Relaxed structures: GeSiO4

One point defect at a time was put into GeSiO4: Si vacancy; Si-on-Ge antisite; H interstitial. The perfect cell has 24 atoms. Its lattice was held, and the atoms relaxed.

A neutral Si-on-Ge antisite in GeSiO4 (P-421m), 24-atom cell, relaxed in PBEsol (Quantum ESPRESSO):
24
Lattice="4.3092 4.3092 0 -4.3092 4.3092 0 0 4.3092 5.5765" pbc="T T T"
Si 0 2.155 0.644
O -1.303 3.458 0.637
O -3.006 5.161 0.637
O 1.304 5.159 0.626
O -1.304 7.768 0.626
Si 0 6.464 0.702
O 0.816 2.97 2.014
O 3.493 5.648 2.014
Ge -2.155 4.309 2.079
Ge 2.155 4.309 2.08
O -0.794 5.67 2.101
O 0.794 7.258 2.101
O 1.312 5.152 3.55
Si 0 6.464 3.509
O -1.312 7.776 3.55
Ge 0 10.773 3.508
O 2.974 7.799 3.552
O 1.335 9.438 3.552
O -0.827 5.637 4.87
O 0.827 7.291 4.87
Si -2.155 8.618 4.894
Si 2.155 8.618 4.891
O -3.455 7.319 4.955
O -0.855 9.918 4.955

A neutral H interstitial in GeSiO4 (P-421m), 24-atom cell, relaxed in PBEsol (Quantum ESPRESSO):
25
Lattice="4.3092 4.3092 0 -4.3092 4.3092 0 0 4.3092 5.5765" pbc="T T T"
O 1.384 5.298 0.478
H 2.043 6.078 0.507
O -1.337 7.657 0.507
Si 0.069 2.058 0.632
O -1.375 3.279 0.588
O -2.963 5.112 0.59
Si -0.118 6.458 0.602
O 0.786 2.917 1.97
Ge -2.154 4.227 2.02
O -0.786 5.541 1.956
O 3.559 5.543 1.967
O 0.754 7.242 1.962
Ge 2.191 4.192 2.098
Ge 0.016 6.382 3.468
O 2.946 7.678 3.477
O 1.387 9.374 3.5
Ge 0.014 10.68 3.454
O 1.366 5.114 3.578
O -1.346 7.666 3.59
Si 2.187 8.502 4.8
O -0.803 5.489 4.91
O -3.513 7.305 4.883
O 0.837 7.315 4.933
Si -2.164 8.545 4.867
O -0.825 9.79 4.908
